Cubic Mg7Zr from first principles

This crystal was derived from Mg7Ti (Fm-3m) by replacing Ti by Zr.

Method
PBE: plane-wave DFT (VASP), gave the structure
MACE-MPA-0: machine-learned potential, relaxed for itself
r2SCAN+rVV10: meta-GGA DFT (VASP), at the PBE geometry

Computing times, on virtual CPUs of a shared server
Method | k-points | One run
PBE (VASP) | 7×7×7 | 54 s on 1 CPU
r2SCAN+rVV10 (VASP) | 7×7×7 | 4.2 min on 1 CPU
MACE-MPA-0 | n/a | under 1 s on 1 CPU
One run is the wall time to compute the 8-atom cell from scratch, at fixed geometry with those k-points, plus any analysis of its bands, orbitals and charges, which differs between methods.

A machine-learned potential finds that this structure, once disturbed, distorts and gains at least 34 meV per atom. The density of states is a broadened average over interpolated bands, and can be 20% or more from the value at the Fermi level itself. PBE: This metal's shear constants change too much with the k-mesh or smearing to give.

Structure
data_Mg7Zr
_symmetry_space_group_name_H-M 'Fm-3m'
_symmetry_Int_Tables_number 225
_cell_length_a 8.994
_cell_length_b 8.994
_cell_length_c 8.994
_cell_angle_alpha 90
_cell_angle_beta 90
_cell_angle_gamma 90
loop_
_atom_site_label
_atom_site_fract_x
_atom_site_fract_y
_atom_site_fract_z
Mg1 0 0.25 0.25
Mg2 0 0 0.5
Zr1 0 0 0

Properties
Property | Method and value
Formation energy (eV/atom) | PBE gives 0.046, MACE-MPA-0 gives 0.044
Volume per atom (Å³) | PBE gives 22.74, MACE-MPA-0 gives 22.84
Bulk modulus (GPa) | PBE gives 44, MACE-MPA-0 gives 42
Density of states at E_F (states/eV per atom) | PBE gives 0.94, r2SCAN+rVV10 gives 0.84
Highest phonon at Γ (cm⁻¹) | PBE gives 259, MACE-MPA-0 gives 235

It has no band gap in PBE, and the states at the Fermi level are mainly Zr d.

Stability
At 0 K, PBE finds no imaginary vibration at the zone centre. In PBE it is unstable against its elements.